Relaxed structures: GeSi3

Films of GeSi3 with (11-20) faces were cut to different thicknesses. Hydrogen caps every broken bond. Indices refer to the conventional cell of the ordered crystal (R3m). On the cubic axes of the simpler crystal in which Si and Ge aren't told apart, (11-20) is of the type {110}. The in-plane lattice was held at the bulk's, and all atoms relaxed.

The (11-20) surface of GeSi3 (R3m), 3.9 Å film, hydrogen-capped, relaxed in PBE (GPAW):
16
Lattice="6.7856 -0.0004 0 -2.2635 6.4001 0 0 0 17.4958" pbc="T T F"
H 0.414 2.151 6.518
H -0.455 5.087 6.55
H 4.106 1.93 6.578
H 2.68 5.257 6.569
Ge 1.139 1.599 7.79
Si 3.401 2.424 7.813
Si 3.407 4.782 7.799
Si -1.172 5.598 7.77
Si 4.539 1.582 9.696
Si -0.04 2.398 9.725
Ge 0.008 4.799 9.706
Si 2.269 5.624 9.683
H 0.676 1.887 10.946
H 3.812 2.057 10.926
H 2.975 5.13 10.918
H -0.718 5.351 10.978

The (11-20) surface of GeSi3 (R3m), 5.9 Å film, hydrogen-capped, relaxed in PBE (GPAW):
20
Lattice="6.7856 -0.0004 0 -2.2635 6.4001 0 0 0 19.4555" pbc="T T F"
H 0.425 2.152 6.499
H -0.467 5.072 6.545
H 4.12 1.944 6.586
H 2.669 5.257 6.587
Ge 1.143 1.598 7.776
Si 3.407 2.424 7.824
Si 3.4 4.786 7.819
Si -1.173 5.594 7.768
Si 4.532 1.592 9.728
Si -0.029 2.39 9.728
Ge -0.009 4.806 9.728
Si 2.28 5.616 9.728
Si 3.407 2.424 11.632
Si 3.4 4.786 11.637
Ge 1.143 1.598 11.679
Si -1.173 5.594 11.687
H 4.12 1.944 12.869
H -0.467 5.072 12.911
H 2.669 5.257 12.868
H 0.425 2.152 12.956

The (11-20) surface of GeSi3 (R3m), 7.8 Å film, hydrogen-capped, relaxed in PBE (GPAW):
24
Lattice="6.7856 -0.0004 0 -2.2635 6.4001 0 0 0 21.4152" pbc="T T F"
H 0.429 2.158 6.492
H -0.471 5.069 6.533
H 4.13 1.942 6.601
H 2.659 5.255 6.599
Ge 1.143 1.596 7.768
Si 3.406 2.424 7.832
Si 3.402 4.786 7.824
Si -1.173 5.595 7.757
Si 4.527 1.595 9.744
Si -0.029 2.389 9.723
Ge -0.007 4.806 9.72
Si 2.287 5.614 9.741
Ge 1.125 1.606 11.695
Si 3.418 2.413 11.674
Si 3.395 4.795 11.671
Si -1.161 5.589 11.692
Si 4.534 1.586 13.591
Ge 0.012 4.796 13.647
Si 2.275 5.624 13.583
Si -0.042 2.395 13.658
H 3.79 2.055 14.816
H 2.998 5.142 14.815
H 0.661 1.869 14.883
H -0.702 5.359 14.923
